Relaxed structures: Au3NbTe4

The Nb and Au atoms of Au3NbTe4 were arranged in different patterns on the sites that they share. All patterns used one cell of 16 atoms with 8 of these sites, and the atoms and the lattice relaxed.

Au3NbTe4 (P-43m), relaxed in PBEsol (VASP):
{"group": "P-43m", "cell": {"a": 6.188}, "sites": [["Au", "3c", 0, 0.5, 0.5], ["Nb", "1b", 0.5, 0.5, 0.5], ["Te", "4e", 0.2464, 0.2464, 0.2464]]}

Au3NbTe4 (Imm2), unstable to distortion according to a learned potential, relaxed in PBEsol (VASP):
{"group": "Imm2", "cell": {"a": 8.395, "b": 8.531, "c": 11.967}, "sites": [["Au", "2b", 0, 0.5, 0.7504], ["Au", "2b", 0, 0.5, 0.9871], ["Au", "8e", 0.2433, 0.2685, 0.7512], ["Nb", "2b", 0, 0.5, 0.2492], ["Nb", "2b", 0, 0.5, 0.5058], ["Te", "4c", 0.2019, 0, 0.4012], ["Te", "4c", 0.2332, 0, 0.8824], ["Te", "4d", 0, 0.2163, 0.6004], ["Te", "4d", 0, 0.2401, 0.1174]]}

Au3NbTe4 (P-42m), relaxed in PBEsol (VASP):
{"group": "P-42m", "cell": {"a": 5.995, "c": 6.018}, "sites": [["Au", "1b", 0.5, 0.5, 0.5], ["Au", "2f", 0, 0.5, 0.5], ["Nb", "1d", 0.5, 0.5, 0], ["Te", "4n", 0.2257, 0.2257, 0.2112]]}

Au3NbTe4 (Ima2), relaxed in PBEsol (VASP):
{"group": "Ima2", "cell": {"a": 8.124, "b": 7.998, "c": 13.278}, "sites": [["Au", "4a", 0, 0, 0.0007], ["Au", "4b", 0.25, 0.6046, 0.1744], ["Au", "4b", 0.25, 0.7471, 0.4838], ["Nb", "4a", 0, 0, 0.5323], ["Te", "4b", 0.25, 0.0262, 0.863], ["Te", "4b", 0.25, 0.059, 0.3976], ["Te", "8c", 0.0565, 0.2308, 0.1491]]}
